Relaxed structures: Tl4InBr5

Films of Tl4InBr5 with (110) faces were cut to different thicknesses. Each has the bulk's composition, and bare surfaces. Indices refer to the conventional cell of the ordered crystal (I4/m). On the cubic axes of the simpler crystal in which In and Tl aren't told apart, (110) is of the type {210}. The in-plane lattice was held at the bulk's, and all atoms relaxed.

Tl4InBr5 (I4/m), relaxed in PBEsol:
{"group": "I4/m", "cell": {"a": 10.348, "c": 6.557}, "sites": [["Br", "2b", 0, 0, 0.5], ["Br", "8h", 0.0997, 0.7021, 0], ["In", "2a", 0, 0, 0], ["Tl", "8h", 0.0988, 0.6998, 0.5]]}

Tl4InBr5 (I4/m), relaxed in r2SCAN:
{"group": "I4/m", "cell": {"a": 10.549, "c": 6.68}, "sites": [["Br", "2b", 0, 0, 0.5], ["Br", "8h", 0.0997, 0.7017, 0], ["In", "2a", 0, 0, 0], ["Tl", "8h", 0.0991, 0.6999, 0.5]]}

The (110) surface of Tl4InBr5 (I4/m), 7.3 Å film, relaxed in HSE06:
10
Lattice="6.7531 0 0 -3.3766 7.5415 0 0 0 18.8396" pbc="T T F"
Tl 0 1.557 6.632
Br 3.377 1.554 6.589
Tl 3.377 4.43 7.789
Br 0 4.284 8.114
Br 0 0 9.42
In 3.377 0 9.42
Br 3.377 3.258 10.725
Tl 0 3.111 11.05
Tl 3.377 5.984 12.207
Br 0 5.987 12.251

The (110) surface of Tl4InBr5 (I4/m), 7.3 Å film, relaxed in PBEsol:
10
Lattice="6.5575 0 0 -3.2788 7.317 0 0 0 18.8396" pbc="T T F"
Br 3.279 1.487 6.628
Tl 0 1.516 6.698
Tl 3.279 4.324 7.817
Br 0 4.204 8.164
Br 0 0 9.42
In 3.279 0 9.42
Br 3.279 3.113 10.676
Tl 0 2.993 11.022
Tl 3.279 5.801 12.141
Br 0 5.83 12.212

The (110) surface of Tl4InBr5 (I4/m), 7.3 Å film, relaxed in r2SCAN:
10
Lattice="6.6799 0 0 -3.34 7.4594 0 0 0 18.8396" pbc="T T F"
Tl 0 1.528 6.649
Br 3.34 1.53 6.611
Tl 3.34 4.426 7.761
Br 0 4.22 8.175
Br 0 0 9.42
In 3.34 0 9.42
Br 3.34 3.24 10.664
Tl 0 3.034 11.078
Br 0 5.929 12.229
Tl 3.34 5.931 12.191

The (110) surface of Tl4InBr5 (I4/m), 14.6 Å film, relaxed in HSE06:
20
Lattice="6.7531 0 0 -3.3766 7.5415 0 0 0 26.1568" pbc="T T F"
Tl 0 1.546 6.424
Br 3.377 1.515 6.543
Br 0 4.321 7.736
Tl 3.377 4.387 7.834
Br 0 0.084 9.243
In 0 7.496 9.181
Br 3.377 2.98 10.719
Tl 0 3.056 10.818
Tl 3.377 6.065 12.329
Br 0 6.071 12.418
Br 0 1.47 13.739
Tl 3.377 1.477 13.828
Tl 0 4.486 15.338
Br 3.377 4.561 15.438
Br 0 7.458 16.914
In 0 0.046 16.976
Tl 3.377 3.154 18.323
Br 0 3.221 18.421
Br 3.377 6.026 19.614
Tl 0 5.996 19.733

The (110) surface of Tl4InBr5 (I4/m), 14.6 Å film, relaxed in PBEsol:
20
Lattice="6.5575 0 0 -3.2788 7.317 0 0 0 26.1568" pbc="T T F"
Tl 0 1.481 6.643
Br 3.279 1.451 6.712
Br 0 4.249 7.888
Tl 3.279 4.281 7.971
In 0 7.234 9.335
Br 0 0.054 9.41
Br 3.279 2.89 10.787
Tl 0 2.978 10.887
Br 0 5.891 12.425
Tl 3.279 5.85 12.357
Br 0 1.426 13.731
Tl 3.279 1.467 13.8
Tl 0 4.339 15.27
Br 3.279 4.427 15.37
Br 0 7.263 16.746
In 0 0.083 16.821
Tl 3.279 3.036 18.186
Br 0 3.068 18.269
Br 3.279 5.866 19.445
Tl 0 5.836 19.514

The (110) surface of Tl4InBr5 (I4/m), 14.6 Å film, relaxed in r2SCAN:
20
Lattice="6.6799 0 0 -3.34 7.4594 0 0 0 26.1568" pbc="T T F"
Tl 0 1.412 6.483
Br 3.34 1.442 6.689
Br 0 4.219 7.66
Tl 3.34 4.362 7.845
Br 0 0.104 9.35
In 0 7.375 9.281
Br 3.34 2.891 10.676
Tl 0 3.104 10.787
Tl 3.34 5.958 12.343
Br 0 6.013 12.558
Br 0 1.447 13.599
Tl 3.34 1.501 13.814
Tl 0 4.356 15.37
Br 3.34 4.568 15.481
Br 0 7.355 16.807
In 0 0.085 16.876
Tl 3.34 3.097 18.312
Br 0 3.241 18.497
Br 3.34 6.017 19.468
Tl 0 6.047 19.674

The (110) surface of Tl4InBr5 (I4/m), 22.0 Å film, relaxed in HSE06:
30
Lattice="6.7531 0 0 -3.3766 7.5415 0 0 0 33.4741" pbc="T T F"
Tl 0 1.618 6.337
Br 3.377 1.545 6.47
Br 0 4.375 7.716
Tl 3.377 4.437 7.747
In 3.377 0.01 9.111
Br 0 0.129 9.113
Br 3.377 3.042 10.624
Tl 0 3.068 10.759
Tl 3.377 6.074 12.218
Br 0 6.035 12.345
Tl 3.377 1.505 13.731
Br 0 1.485 13.761
Br 3.377 4.578 15.166
Tl 0 4.528 15.254
In 0 0 16.737
Br 3.377 0 16.737
Tl 3.377 3.014 18.22
Br 0 2.963 18.309
Tl 0 6.037 19.743
Br 3.377 6.056 19.713
Br 3.377 1.506 21.129
Tl 0 1.468 21.256
Tl 3.377 4.474 22.715
Br 0 4.5 22.85
Br 3.377 7.412 24.361
In 0 7.531 24.363
Tl 0 3.104 25.727
Br 3.377 3.167 25.758
Br 0 5.996 27.004
Tl 3.377 5.923 27.137

The (110) surface of Tl4InBr5 (I4/m), 22.0 Å film, relaxed in PBEsol:
30
Lattice="6.5575 0 0 -3.2788 7.317 0 0 0 33.4741" pbc="T T F"
Tl 0 1.522 6.614
Br 3.279 1.449 6.71
Br 0 4.259 7.946
Tl 3.279 4.289 7.968
Br 0 0.075 9.349
In 0 7.252 9.338
Br 3.279 2.915 10.785
Tl 0 2.954 10.921
Tl 3.279 5.868 12.312
Br 0 5.85 12.436
Br 0 1.431 13.834
Tl 3.279 1.469 13.803
Br 3.279 4.437 15.218
Tl 0 4.379 15.298
In 0 0 16.737
Br 3.279 0 16.737
Tl 3.279 2.938 18.176
Br 0 2.88 18.256
Br 3.279 5.886 19.64
Tl 0 5.848 19.671
Br 3.279 1.467 21.038
Tl 0 1.449 21.162
Tl 3.279 4.363 22.553
Br 0 4.402 22.689
In 3.279 0.065 24.136
Br 3.279 7.242 24.125
Tl 0 3.029 25.506
Br 3.279 3.058 25.528
Br 0 5.868 26.764
Tl 3.279 5.795 26.861

The (110) surface of Tl4InBr5 (I4/m), 22.0 Å film, relaxed in r2SCAN:
30
Lattice="6.6799 0 0 -3.34 7.4594 0 0 0 33.4741" pbc="T T F"
Tl 0 1.559 6.384
Br 3.34 1.491 6.594
Br 0 4.305 7.748
Tl 3.34 4.421 7.787
Br 0 0.151 9.166
In 0 7.446 9.198
Br 3.34 2.996 10.624
Tl 0 3.059 10.802
Tl 3.34 6.012 12.212
Br 0 5.954 12.444
Tl 3.34 1.505 13.74
Br 0 1.464 13.765
Br 3.34 4.553 15.137
Tl 0 4.453 15.305
In 0 0 16.737
Br 3.34 0 16.737
Tl 3.34 3.006 18.169
Br 0 2.906 18.337
Tl 0 5.955 19.734
Br 3.34 5.996 19.71
Br 3.34 1.505 21.03
Tl 0 1.447 21.262
Tl 3.34 4.401 22.672
Br 0 4.463 22.851
In 3.34 0.014 24.276
Br 3.34 7.309 24.308
Tl 0 3.038 25.688
Br 3.34 3.155 25.726
Br 0 5.968 26.88
Tl 3.34 5.9 27.09
